Relaxed structures from a DFT study of interstitial Pd in GaN (P63mc)

They can include metastable forms and reference structures, such as a clean host or a free molecule. Learned potentials proposed many of the starting structures, and made any amorphous part.

A periodic cell (Ga36N36Pd), relaxed in r2SCAN:
73
Lattice="9.5516 0 0 4.7758 8.2719 0 0 0 10.3689" pbc="T T T"
Ga 3.205 1.863 0.037
Ga 4.782 4.62 0.046
Ga 7.966 4.635 0.026
Ga 11.159 4.634 0.036
Ga 6.386 7.372 0.028
Ga 9.545 7.371 0.025
Ga 8.106 1.027 1.639
N 6.314 1.917 1.813
N 9.719 1.956 1.788
N 12.761 7.298 1.811
N 3.204 1.861 1.98
N 4.782 4.618 1.984
N 7.965 4.61 1.973
N 11.158 4.63 1.978
N 6.368 7.378 1.974
N 9.537 7.361 1.968
Ga 1.603 0.947 2.594
Ga 4.788 0.936 2.609
Ga 3.19 3.699 2.613
Ga 6.374 3.681 2.605
Ga 9.566 3.703 2.595
Ga 7.954 6.448 2.615
Ga 4.766 6.467 2.604
Ga 11.15 6.462 2.608
Pd 7.182 0.477 3.582
N 1.571 0.939 4.543
N 9.545 3.678 4.545
N 4.725 0.946 4.595
N 3.177 3.692 4.56
N 6.357 3.701 4.561
N 4.776 6.438 4.563
N 7.95 6.445 4.557
N 11.127 6.406 4.598
Ga 3.152 1.863 5.197
Ga 4.769 4.608 5.19
Ga 7.957 4.606 5.185
Ga 11.135 4.586 5.198
Ga 6.361 7.371 5.185
Ga 9.539 7.364 5.202
Ga 6.297 1.93 5.336
Ga 9.602 1.887 5.272
Ga 12.765 7.271 5.339
N 8.001 0.963 5.413
N 3.18 1.868 7.141
N 4.767 4.611 7.138
N 7.954 4.618 7.135
N 11.151 4.608 7.141
N 6.369 7.366 7.135
N 9.541 7.367 7.15
N 6.284 1.904 7.298
N 9.636 1.908 7.274
N 12.736 7.277 7.301
Ga 7.966 0.944 7.542
Ga 1.635 0.92 7.785
Ga 4.726 0.922 7.8
Ga 3.182 3.695 7.795
Ga 6.356 3.744 7.805
Ga 9.557 3.745 7.783
Ga 4.814 6.42 7.808
Ga 11.104 6.421 7.799
Ga 7.954 6.45 7.787
N 1.667 0.911 9.718
N 4.748 0.916 9.732
N 6.373 3.756 9.736
N 9.564 3.782 9.716
N 4.829 6.432 9.739
N 11.11 6.445 9.732
N 7.964 6.458 9.74
N 7.996 0.966 9.842
N 3.193 3.702 9.754
Ga 6.3 1.909 10.217
Ga 9.691 1.944 10.173
Ga 12.744 7.297 10.215

A periodic cell (Ga70N70Pd, charge +1, atomic moments summing to 0.8 μB), relaxed in r2SCAN:
141
Lattice="9.5516 5.5146 -5.1844 3.1839 11.0292 5.1844 11.1435 -2.7573 5.1844" pbc="T T T"
N 7.964 4.59 -3.236
N 11.156 4.602 -3.249
N 9.55 7.357 -3.243
Ga 6.35 3.67 -2.642
Ga 9.58 3.665 -2.648
Ga 7.961 6.439 -2.627
Ga 11.123 6.426 -2.591
N 1.589 0.92 -0.651
N 6.336 3.647 -0.7
N 9.625 3.628 -0.718
N 7.975 6.428 -0.678
N 12.739 3.669 -0.636
N 15.916 3.678 -0.628
N 11.136 6.428 -0.634
N 14.315 6.422 -0.633
N 9.545 9.193 -0.64
N 12.717 9.179 -0.633
N 15.899 9.158 -0.585
N 11.135 11.945 -0.65
Ga 8.016 4.502 -0.197
Ga 6.355 7.384 -0.069
Ga 3.175 1.833 -0.002
Ga 6.361 1.829 -0.016
Ga 9.572 1.817 0.003
Ga 12.733 1.828 -0.008
Ga 4.74 4.577 -0.044
Ga 11.151 4.588 -0.009
Ga 14.32 4.584 0.009
Ga 17.511 4.589 -0.001
Ga 12.726 7.343 0.011
Ga 15.911 7.308 0.04
Ga 9.547 7.355 -0.015
Ga 7.96 10.12 -0.008
Ga 11.134 10.115 0
Ga 14.3 10.101 0.017
Ga 12.711 12.87 0.004
N 8.066 4.051 1.738
Pd 6.753 5.468 1.736
N 6.329 1.718 1.942
N 9.6 1.736 1.95
N 12.734 1.834 1.944
N 15.906 1.84 1.936
N 1.549 4.594 1.948
N 4.654 4.562 1.943
N 11.141 4.594 1.949
N 19.086 7.355 1.946
N 6.264 7.495 1.941
N 9.647 7.465 1.948
N 17.499 10.112 1.928
N 11.181 10.157 1.948
N 9.554 12.861 1.936
N 12.743 12.864 1.938
N 4.762 -0.959 1.958
N 3.167 1.82 1.954
N 14.321 4.593 1.956
N 17.504 4.597 1.951
N 12.741 7.35 1.959
N 15.909 7.341 1.97
N 7.969 10.134 1.952
N 14.322 10.1 1.955
N 15.903 12.859 1.969
Ga 4.722 0.852 2.604
Ga 7.977 0.885 2.593
Ga 11.177 0.868 2.591
Ga 14.321 0.916 2.576
Ga 3.095 3.645 2.606
Ga 9.65 3.55 2.616
Ga 12.742 3.666 2.592
Ga 15.912 3.673 2.577
Ga 11.167 6.429 2.609
Ga 14.322 6.425 2.603
Ga 17.505 6.436 2.583
Ga 20.665 6.433 2.591
Ga 12.737 9.188 2.598
Ga 15.916 9.188 2.583
Ga 19.085 9.194 2.58
Ga 6.348 9.298 2.612
Ga 9.606 9.303 2.602
Ga 14.318 11.933 2.596
Ga 17.506 11.944 2.586
Ga 7.958 11.974 2.589
Ga 11.155 11.98 2.595
Ga 15.905 14.69 2.601
Ga 6.218 3.429 2.718
Ga 4.647 6.475 2.658
Ga 8.103 6.887 2.82
N 9.552 -1.841 4.546
N 7.953 0.914 4.547
N 11.139 0.912 4.54
N 14.302 0.906 4.527
N 9.552 3.671 4.545
N 12.723 3.671 4.544
N 15.902 3.676 4.534
N 17.514 6.454 4.529
N 3.186 9.19 4.542
N 12.733 9.187 4.546
N 15.922 9.186 4.532
N 19.097 9.191 4.53
N 7.949 11.943 4.541
N 14.336 11.926 4.538
N 17.508 11.943 4.534
N 11.148 11.954 4.548
N 4.762 6.43 4.573
N 11.145 6.436 4.557
N 14.324 6.429 4.551
N 6.367 9.202 4.55
N 9.56 9.208 4.554
N 20.695 11.944 4.554
N 7.987 6.5 4.654
Ga 11.145 -0.92 5.178
Ga 9.548 1.826 5.185
Ga 12.72 1.833 5.182
Ga 7.96 4.599 5.161
Ga 11.14 4.598 5.192
Ga 14.311 4.594 5.178
Ga 6.335 7.378 5.223
Ga 12.742 7.355 5.193
Ga 15.913 7.356 5.174
Ga 4.771 10.124 5.178
Ga 7.961 10.115 5.198
Ga 11.158 10.122 5.198
Ga 14.332 10.097 5.178
Ga 17.508 10.108 5.172
Ga 20.686 10.103 5.174
Ga 19.094 12.864 5.172
Ga 22.286 12.867 5.178
Ga 9.611 7.394 5.263
N 11.121 4.6 7.137
N 14.268 4.611 7.131
N 12.727 7.35 7.141
N 15.901 7.373 7.126
N 11.146 10.088 7.144
N 14.333 10.08 7.127
N 17.509 10.111 7.124
N 9.56 7.358 7.183
Ga 12.694 3.67 7.772
Ga 11.148 6.429 7.794
Ga 14.316 6.448 7.774
Ga 9.553 9.194 7.798
Ga 12.741 9.182 7.777
Ga 15.919 9.199 7.769

A periodic cell (Ga70N70Pd, charge +1, atomic moments summing to 0.9 μB), relaxed in r2SCAN:
141
Lattice="9.5516 5.5146 -5.1844 3.1839 11.0292 5.1844 11.1435 -2.7573 5.1844" pbc="T T T"
N 7.97 4.601 -3.246
N 11.142 4.602 -3.248
N 9.53 7.356 -3.236
Ga 6.375 3.696 -2.631
Ga 9.552 3.679 -2.6
Ga 7.952 6.432 -2.592
Ga 11.118 6.433 -2.607
Pd 15.181 6.505 -1.713
N 1.511 0.893 -0.7
N 6.378 3.714 -0.686
N 11.156 6.436 -0.659
N 9.559 3.681 -0.647
N 12.742 3.679 -0.649
N 15.903 3.691 -0.637
N 7.969 6.431 -0.643
N 9.557 9.189 -0.631
N 12.748 9.165 -0.648
N 11.142 11.947 -0.631
Ga 2.996 1.943 -0.193
Ga 6.476 1.886 -0.166
Ga 9.575 1.847 -0.012
Ga 12.731 1.84 -0.012
Ga 4.786 4.592 0.008
Ga 7.975 4.605 0
Ga 11.154 4.602 -0.003
Ga 17.494 4.604 0.021
Ga 6.382 7.335 0.02
Ga 9.558 7.347 -0.011
Ga 7.975 10.11 0.028
Ga 11.158 10.104 -0.019
Ga 14.326 10.099 0.009
Ga 12.737 12.868 -0.012
Ga 14.308 4.512 0.137
N 14.334 6.408 0.055
Ga 12.698 7.362 0.077
Ga 16.038 7.477 0.285
Ga 4.588 0.886 1.503
N 3.034 1.905 1.777
N 6.476 1.893 1.758
N 9.582 1.85 1.945
N 12.722 1.841 1.938
N 15.932 1.844 1.933
N 9.549 7.336 1.938
N 11.159 10.106 1.928
N 12.746 12.878 1.935
N 1.599 4.599 1.969
N 4.783 4.571 1.956
N 7.965 4.598 1.955
N 11.149 4.598 1.952
N 17.503 4.602 1.973
N 6.367 7.327 1.961
N 12.691 7.374 2.033
N 19.118 7.36 1.971
N 7.962 10.105 1.992
N 14.333 10.105 1.963
N 17.521 10.129 1.971
N 9.549 12.861 1.977
N 15.914 12.863 1.951
N 14.323 4.516 2.077
N 15.988 7.4 2.161
Ga 14.327 0.961 2.548
Ga 14.323 6.418 2.55
Ga 6.336 9.168 2.55
Ga 9.584 9.169 2.549
Ga 11.171 11.936 2.544
Ga 8.023 0.914 2.563
Ga 11.156 0.917 2.596
Ga 3.191 3.665 2.588
Ga 6.38 3.671 2.588
Ga 9.559 3.686 2.594
Ga 12.709 3.657 2.643
Ga 15.937 3.658 2.642
Ga 4.769 6.418 2.589
Ga 7.964 6.433 2.596
Ga 11.13 6.426 2.622
Ga 20.704 6.435 2.599
Ga 12.739 9.201 2.617
Ga 19.102 9.196 2.62
Ga 7.952 11.946 2.582
Ga 14.325 11.948 2.585
Ga 17.517 11.966 2.599
Ga 15.904 14.702 2.584
Ga 17.563 6.42 2.67
Ga 15.933 9.253 2.677
N 9.518 -1.836 4.541
N 11.15 0.919 4.55
N 14.319 0.995 4.491
N 4.766 6.412 4.541
N 14.327 6.426 4.537
N 6.313 9.149 4.494
N 3.175 9.187 4.534
N 9.601 9.159 4.495
N 11.195 11.926 4.488
N 14.332 11.951 4.535
N 7.97 0.942 4.582
N 6.391 3.69 4.572
N 9.557 3.685 4.552
N 12.718 3.681 4.583
N 15.935 3.667 4.582
N 7.966 6.449 4.55
N 11.141 6.425 4.569
N 17.537 6.421 4.604
N 12.743 9.193 4.561
N 15.923 9.217 4.608
N 19.1 9.189 4.575
N 7.925 11.941 4.63
N 20.697 11.943 4.552
N 17.515 11.953 4.555
Ga 7.955 9.934 5.014
Ga 11.094 -0.918 5.183
Ga 9.581 1.859 5.203
Ga 12.724 1.861 5.208
Ga 7.984 4.624 5.2
Ga 11.14 4.601 5.216
Ga 14.33 4.598 5.183
Ga 6.349 7.324 5.184
Ga 9.566 7.343 5.203
Ga 12.745 7.345 5.179
Ga 15.911 7.346 5.163
Ga 4.757 10.102 5.169
Ga 11.157 10.107 5.174
Ga 14.315 10.127 5.197
Ga 17.519 10.124 5.214
Ga 20.694 10.107 5.191
Ga 19.112 12.873 5.17
Ga 22.286 12.869 5.175
N 7.922 10.013 6.982
N 14.326 4.585 7.14
N 12.731 7.348 7.137
N 15.904 7.34 7.115
N 11.145 10.113 7.124
N 14.302 10.118 7.139
N 11.135 4.6 7.163
N 9.554 7.378 7.151
N 17.505 10.116 7.178
Ga 15.88 9.171 7.726
Ga 12.733 3.682 7.786
Ga 11.141 6.441 7.785
Ga 14.318 6.423 7.766
Ga 9.538 9.228 7.771
Ga 12.725 9.179 7.773

A periodic cell (Ga36N36Pd, charge +1, atomic moments summing to 0.9 μB), relaxed in r2SCAN:
73
Lattice="9.5516 0 0 4.7758 8.2719 0 0 0 10.3689" pbc="T T T"
Ga 6.367 1.834 0.006
Ga 4.779 4.585 0.013
Ga 7.955 4.568 0.017
Ga 6.37 7.321 0.005
Ga 9.541 7.347 0.012
Ga 12.735 7.346 0.012
Pd 10.634 2.519 0.949
N 3.152 1.822 1.979
N 6.343 1.833 1.951
N 4.77 4.589 1.955
N 7.949 4.588 1.969
N 11.143 4.678 2.012
N 6.354 7.338 1.961
N 9.533 7.356 1.956
N 12.727 7.371 1.954
N 9.505 1.831 2.506
Ga 4.763 0.907 2.597
Ga 3.187 3.701 2.62
Ga 6.356 3.671 2.598
Ga 4.755 6.425 2.589
Ga 7.95 6.426 2.59
Ga 11.134 6.489 2.625
Ga 7.894 0.903 2.65
Ga 1.592 0.815 2.766
Ga 9.501 3.773 2.771
N 4.77 0.911 4.537
N 6.36 3.679 4.544
N 4.767 6.422 4.535
N 7.961 6.426 4.536
N 7.925 0.901 4.623
N 3.18 3.679 4.557
N 11.133 6.449 4.563
N 1.621 0.882 4.692
N 9.548 3.721 4.697
Ga 6.336 1.849 5.178
Ga 9.539 1.834 5.16
Ga 3.215 1.852 5.192
Ga 4.773 4.593 5.194
Ga 7.921 4.614 5.217
Ga 11.168 4.625 5.208
Ga 6.366 7.288 5.199
Ga 12.735 7.327 5.184
Ga 9.538 7.353 5.192
N 3.209 1.847 7.126
N 6.321 1.848 7.116
N 4.766 4.579 7.146
N 11.16 4.597 7.149
N 6.361 7.268 7.124
N 9.532 7.339 7.145
N 12.729 7.293 7.121
N 9.533 1.802 7.22
N 7.923 4.593 7.154
Ga 1.667 0.837 7.616
Ga 7.848 0.848 7.645
Ga 9.543 3.724 7.676
Ga 4.768 0.903 7.775
Ga 3.182 3.668 7.783
Ga 6.348 3.666 7.795
Ga 4.764 6.405 7.793
Ga 7.954 6.413 7.813
Ga 11.127 6.428 7.773
N 1.683 0.793 9.555
N 7.854 0.847 9.624
Ga 9.493 1.69 9.561
N 4.8 0.897 9.723
N 3.181 3.672 9.739
N 6.362 3.661 9.743
N 9.531 3.706 9.655
N 4.765 6.422 9.744
N 11.137 6.47 9.719
N 7.966 6.403 9.756
Ga 3.233 1.79 10.314
Ga 11.166 4.696 10.353

A periodic cell (Ga70N70Pd, charge +1, atomic moments summing to 0.9 μB), relaxed in r2SCAN:
141
Lattice="9.5516 5.5146 -5.1844 3.1839 11.0292 5.1844 11.1435 -2.7573 5.1844" pbc="T T T"
N 11.167 4.617 -3.253
N 7.94 4.608 -3.247
N 9.545 7.34 -3.204
Ga 9.557 3.752 -2.691
Ga 6.361 3.679 -2.593
Ga 7.952 6.437 -2.57
Ga 11.151 6.457 -2.6
N 9.542 3.722 -0.722
N 11.151 6.491 -0.652
N 9.544 9.191 -0.652
N 12.743 9.191 -0.658
N 1.587 0.919 -0.645
N 6.371 3.67 -0.64
N 12.744 3.683 -0.649
N 15.918 3.671 -0.634
N 7.96 6.423 -0.622
N 14.322 6.434 -0.637
N 17.478 6.408 -0.586
N 11.145 11.949 -0.61
Ga 12.804 1.806 -0.053
Ga 3.176 1.841 -0.004
Ga 6.341 1.838 -0.005
Ga 4.782 4.598 0.011
Ga 7.955 4.586 0.008
Ga 14.341 4.602 0.011
Ga 17.506 4.584 0.027
Ga 11.186 4.713 -0.016
Ga 6.367 7.35 0.004
Ga 15.911 7.349 0.024
Ga 9.539 7.369 0.002
Ga 12.753 7.376 0.008
Ga 7.961 10.111 -0.01
Ga 11.143 10.087 -0.038
Ga 14.338 10.088 -0.041
Ga 12.735 12.863 0.006
Pd 10.636 2.535 0.943
N 3.185 1.844 1.944
N 6.355 1.831 1.94
N 7.96 10.115 1.944
N 11.134 10.061 1.91
N 14.34 10.064 1.898
N 9.499 12.887 1.913
N 15.966 12.891 1.91
N 4.778 -0.914 1.951
N 12.735 1.834 1.976
N 15.914 1.841 1.961
N 1.6 4.604 1.983
N 4.788 4.597 1.963
N 7.959 4.6 1.958
N 14.336 4.601 1.961
N 17.51 4.586 1.974
N 11.167 4.686 2.009
N 15.919 7.346 1.97
N 6.367 7.356 1.958
N 9.547 7.357 1.952
N 12.75 7.372 1.957
N 19.096 7.351 1.951
N 17.496 10.114 1.979
N 12.725 12.847 2.029
Ga 14.432 11.886 2.434
N 9.508 1.828 2.484
Ga 11.019 11.879 2.451
Ga 4.765 0.921 2.595
Ga 7.895 0.885 2.638
Ga 14.337 0.909 2.61
Ga 3.192 3.677 2.584
Ga 6.376 3.664 2.591
Ga 12.755 3.708 2.634
Ga 15.919 3.677 2.609
Ga 4.781 6.436 2.599
Ga 7.957 6.442 2.586
Ga 14.329 6.439 2.607
Ga 17.515 6.43 2.597
Ga 20.686 6.438 2.581
Ga 11.156 6.5 2.629
Ga 6.372 9.196 2.581
Ga 9.533 9.181 2.59
Ga 12.744 9.198 2.584
Ga 15.922 9.172 2.607
Ga 19.101 9.186 2.581
Ga 7.932 11.946 2.587
Ga 17.535 11.947 2.586
Ga 15.928 14.715 2.576
Ga 11.163 0.825 2.75
Ga 9.512 3.781 2.76
N 14.422 11.846 4.367
N 11.021 11.866 4.429
Ga 12.663 12.723 4.385
N 9.549 -1.833 4.549
N 6.383 3.663 4.539
N 7.965 6.431 4.537
N 6.375 9.201 4.53
N 9.537 9.178 4.54
N 12.736 9.197 4.54
N 19.098 9.186 4.533
N 7.943 11.948 4.536
N 17.55 11.931 4.536
N 20.697 11.958 4.543
N 14.336 0.923 4.558
N 12.738 3.681 4.576
N 15.919 3.674 4.558
N 4.78 6.436 4.565
N 14.328 6.429 4.557
N 17.516 6.425 4.552
N 11.155 6.458 4.575
N 3.187 9.185 4.57
N 15.923 9.17 4.555
N 11.181 0.892 4.662
N 9.556 3.734 4.672
Ga 6.391 7.37 5.147
Ga 20.673 10.121 5.15
Ga 11.143 -0.949 5.228
Ga 9.541 1.84 5.166
Ga 12.757 1.848 5.223
Ga 7.935 4.614 5.226
Ga 11.166 4.626 5.233
Ga 14.334 4.598 5.207
Ga 15.925 7.337 5.189
Ga 9.548 7.351 5.192
Ga 12.75 7.362 5.202
Ga 4.792 10.117 5.162
Ga 7.961 10.116 5.181
Ga 11.128 10.074 5.184
Ga 14.336 10.089 5.181
Ga 17.513 10.093 5.18
Ga 19.116 12.871 5.195
Ga 22.279 12.876 5.171
N 15.919 7.347 7.142
N 9.559 7.355 7.139
N 11.13 10.101 7.129
N 14.323 10.102 7.136
N 17.496 10.112 7.133
N 11.155 4.606 7.176
N 14.332 4.596 7.16
N 12.745 7.359 7.153
Ga 12.741 3.681 7.8
Ga 11.149 6.446 7.783
Ga 14.332 6.433 7.789
Ga 9.543 9.186 7.783
Ga 12.726 9.196 7.782
Ga 15.917 9.18 7.772

A periodic cell (Ga36N36Pd, charge +4), relaxed in HSE06:
73
Lattice="9.5516 0 0 4.7758 8.2719 0 0 0 10.3689" pbc="T T T"
Ga 4.78 4.566 0.044
Ga 7.96 4.556 0.012
Ga 11.148 4.554 0.009
Ga 9.555 7.356 0.002
Ga 3.204 1.854 0.069
Ga 6.356 1.853 0.07
Pd 9.548 0.221 0.81
N 11.152 4.594 1.949
N 6.294 7.433 1.919
N 9.553 7.367 1.944
N 12.818 7.437 1.912
N 3.192 1.843 1.999
N 6.366 1.846 2.001
N 4.777 4.591 1.974
N 7.954 4.598 1.952
N 9.557 1.715 2.206
Ga 4.779 0.93 2.632
Ga 3.196 3.677 2.628
Ga 6.358 3.68 2.629
Ga 9.551 3.677 2.565
Ga 8.005 6.415 2.601
Ga 11.094 6.412 2.6
Ga 4.779 6.359 2.679
Ga 1.706 0.962 2.796
Ga 7.852 0.966 2.802
N 9.554 3.65 4.53
N 7.958 6.44 4.518
N 11.154 6.438 4.515
N 4.781 0.924 4.569
N 3.203 3.67 4.563
N 6.358 3.671 4.565
N 4.78 6.426 4.587
N 1.615 0.914 4.7
N 7.945 0.915 4.704
Ga 7.945 4.59 5.141
Ga 11.167 4.588 5.139
Ga 9.557 1.845 5.232
Ga 3.228 1.857 5.243
Ga 6.332 1.858 5.245
Ga 4.78 4.583 5.228
Ga 6.378 7.318 5.212
Ga 12.734 7.317 5.213
Ga 9.556 7.366 5.174
N 7.922 4.597 7.083
N 11.178 4.595 7.08
N 9.552 7.358 7.119
N 3.201 1.835 7.196
N 6.351 1.836 7.2
N 4.775 4.587 7.186
N 6.371 7.308 7.167
N 12.732 7.307 7.167
N 9.552 1.845 7.317
Ga 9.55 3.831 7.639
Ga 1.662 0.852 7.678
Ga 7.893 0.852 7.675
Ga 7.992 6.407 7.719
Ga 11.11 6.405 7.717
Ga 4.776 0.902 7.819
Ga 3.185 3.675 7.799
Ga 6.365 3.676 7.801
Ga 4.777 6.414 7.776
Ga 9.556 1.991 9.495
N 9.552 3.795 9.63
N 8.059 6.356 9.674
N 11.05 6.355 9.673
N 1.578 0.875 9.801
N 4.781 0.915 9.772
N 7.981 0.869 9.803
N 3.187 3.67 9.754
N 6.372 3.669 9.756
N 4.78 6.485 9.791
Ga 6.559 7.188 10.267
Ga 12.552 7.181 10.257

A periodic cell (Ga36N36Pd, charge +3, net moment 1 μB), relaxed in HSE06:
73
Lattice="9.5516 0 0 4.7758 8.2719 0 0 0 10.3689" pbc="T T T"
Ga 6.334 1.849 0.044
Ga 4.77 4.577 0.036
Ga 7.957 4.563 0.018
Ga 11.146 4.559 0.011
Ga 9.553 7.355 0.008
Ga 3.175 1.85 0.064
Pd 9.547 0.284 0.835
N 9.577 7.357 1.95
N 12.827 7.44 1.921
N 3.194 1.835 1.998
N 6.373 1.843 1.986
N 4.782 4.588 1.971
N 7.979 4.579 1.958
N 11.166 4.599 1.952
N 6.399 7.346 1.974
N 9.579 1.751 2.256
Ga 4.786 0.919 2.62
Ga 3.201 3.672 2.623
Ga 6.371 3.681 2.615
Ga 9.572 3.677 2.587
Ga 8.02 6.405 2.615
Ga 11.134 6.429 2.591
Ga 4.813 6.372 2.66
Ga 1.712 0.917 2.784
Ga 7.871 0.976 2.793
N 7.981 6.429 4.543
N 11.165 6.436 4.515
N 4.779 0.917 4.561
N 3.205 3.666 4.562
N 6.366 3.674 4.555
N 9.564 3.658 4.555
N 4.792 6.423 4.579
N 1.621 0.902 4.696
N 7.942 0.917 4.7
Ga 11.172 4.593 5.147
Ga 3.223 1.849 5.24
Ga 9.563 1.841 5.224
Ga 6.325 1.861 5.229
Ga 4.784 4.583 5.22
Ga 7.954 4.588 5.155
Ga 6.392 7.31 5.215
Ga 12.745 7.314 5.2
Ga 9.568 7.358 5.18
N 7.919 4.598 7.097
N 11.176 4.597 7.089
N 12.731 7.304 7.147
N 9.551 7.357 7.127
N 3.183 1.833 7.193
N 6.319 1.847 7.169
N 4.769 4.587 7.175
N 6.368 7.313 7.169
N 9.537 1.844 7.299
Ga 9.549 3.819 7.643
Ga 1.64 0.857 7.705
Ga 7.859 0.856 7.654
Ga 7.984 6.412 7.737
Ga 11.116 6.41 7.729
Ga 4.76 0.905 7.818
Ga 3.182 3.673 7.799
Ga 6.357 3.678 7.799
Ga 4.774 6.415 7.78
Ga 9.484 1.979 9.513
N 9.547 3.791 9.632
N 7.88 0.882 9.675
N 8.042 6.368 9.687
N 11.063 6.365 9.684
N 1.556 0.888 9.807
N 4.75 0.916 9.77
N 3.182 3.668 9.752
N 6.364 3.675 9.754
N 4.778 6.467 9.774
Ga 12.575 7.225 10.248
Ga 6.535 7.189 10.325

A periodic cell (Ga36N36Pd, charge +2, net moment 2 μB), relaxed in HSE06:
73
Lattice="9.5516 0 0 4.7758 8.2719 0 0 0 10.3689" pbc="T T T"
Ga 3.191 1.831 0.019
Ga 6.374 1.83 0.019
Ga 4.782 4.557 0.002
Pd 9.543 0.421 0.845
N 4.778 4.581 1.943
N 7.962 4.596 1.942
N 11.147 4.597 1.939
N 6.364 7.367 1.947
N 9.555 7.354 1.937
N 12.749 7.372 1.943
N 3.186 1.833 1.965
N 6.372 1.835 1.966
N 9.556 1.828 2.372
Ga 4.779 0.915 2.591
Ga 3.188 3.675 2.589
Ga 6.368 3.676 2.59
Ga 9.555 3.71 2.612
Ga 4.78 6.385 2.615
Ga 7.981 6.43 2.582
Ga 11.129 6.431 2.58
Ga 1.688 0.938 2.762
Ga 7.869 0.945 2.768
N 4.783 0.914 4.536
N 3.197 3.668 4.532
N 6.369 3.668 4.533
N 4.783 6.418 4.546
N 7.97 6.435 4.518
N 11.149 6.435 4.516
N 9.558 3.691 4.583
N 1.627 0.904 4.681
N 7.938 0.905 4.684
Ga 7.943 4.604 5.147
Ga 11.173 4.603 5.146
Ga 9.559 1.849 5.18
Ga 3.231 1.852 5.208
Ga 6.333 1.853 5.211
Ga 4.782 4.579 5.183
Ga 6.38 7.308 5.183
Ga 12.737 7.309 5.184
Ga 9.559 7.353 5.166
N 3.215 1.837 7.148
N 4.777 4.569 7.135
N 7.917 4.605 7.088
N 11.188 4.603 7.086
N 6.368 7.302 7.128
N 12.739 7.302 7.128
N 9.554 7.35 7.119
N 6.341 1.838 7.151
N 9.554 1.849 7.26
Ga 9.552 3.821 7.615
Ga 1.672 0.852 7.653
Ga 7.887 0.854 7.656
Ga 7.977 6.418 7.738
Ga 11.13 6.417 7.736
Ga 4.778 0.902 7.8
Ga 3.191 3.668 7.781
Ga 6.363 3.668 7.782
Ga 4.778 6.394 7.755
Ga 9.562 1.978 9.464
N 9.555 3.8 9.604
N 1.636 0.881 9.667
N 4.783 0.912 9.749
N 7.928 0.88 9.666
N 3.182 3.657 9.734
N 6.381 3.656 9.734
N 4.783 6.399 9.714
N 8.018 6.386 9.687
N 11.095 6.384 9.686
Ga 6.469 7.224 10.289
Ga 12.644 7.216 10.281
Ga 7.962 4.571 10.367
Ga 11.151 4.57 10.366
Ga 9.557 7.349 10.364

A periodic cell (Ga36N36Pd, charge +1, net moment 1 μB), relaxed in HSE06:
73
Lattice="9.5516 0 0 4.7758 8.2719 0 0 0 10.3689" pbc="T T T"
N 8.042 4.076 1.705
Pd 6.742 5.467 1.69
N 6.357 1.799 1.938
N 9.582 1.79 1.946
N 4.671 4.615 1.944
N 11.096 4.619 1.944
N 9.592 7.433 1.945
N 12.683 7.378 1.95
N 6.278 7.47 1.934
N 3.182 1.866 1.956
Ga 7.97 0.931 2.586
Ga 1.594 0.98 2.619
Ga 4.779 0.973 2.598
Ga 9.601 3.599 2.614
Ga 3.118 3.695 2.599
Ga 11.126 6.448 2.601
Ga 6.228 3.485 2.733
Ga 4.657 6.508 2.66
Ga 8.072 6.85 2.827
N 7.953 0.944 4.538
N 4.774 0.952 4.548
N 3.168 3.702 4.539
N 9.545 3.703 4.542
N 11.136 6.467 4.548
N 1.596 0.953 4.557
N 6.347 3.681 4.609
N 4.761 6.471 4.576
N 7.977 6.519 4.663
Ga 6.371 1.832 5.23
Ga 3.184 1.872 5.201
Ga 9.54 1.858 5.183
Ga 4.743 4.629 5.197
Ga 7.958 4.626 5.171
Ga 11.138 4.632 5.183
Ga 6.334 7.406 5.233
Ga 12.717 7.389 5.211
Ga 9.6 7.413 5.262
N 9.541 1.843 7.114
N 3.182 1.862 7.138
N 4.752 4.625 7.131
N 7.953 4.613 7.118
N 11.146 4.63 7.116
N 6.361 1.841 7.152
N 6.347 7.381 7.158
N 9.562 7.388 7.175
N 12.72 7.379 7.15
Ga 6.342 3.691 7.726
Ga 9.57 3.682 7.706
Ga 7.955 6.462 7.74
Ga 4.765 0.949 7.804
Ga 7.959 0.941 7.792
Ga 1.586 0.955 7.766
Ga 3.167 3.697 7.768
Ga 4.756 6.457 7.777
Ga 11.142 6.452 7.797
N 9.621 3.656 9.633
N 4.77 0.943 9.745
N 7.962 0.947 9.741
N 1.601 0.958 9.706
N 3.17 3.695 9.715
N 6.335 3.68 9.661
N 7.97 6.448 9.683
N 4.758 6.463 9.724
N 11.137 6.456 9.744
Ga 8.017 4.526 10.142
Ga 6.366 1.868 10.349
Ga 4.744 4.61 10.319
Ga 6.359 7.409 10.291
Ga 9.536 7.371 10.35
Ga 3.182 1.866 10.362
Ga 9.561 1.857 10.365
Ga 11.139 4.615 10.351
Ga 12.725 7.38 10.368
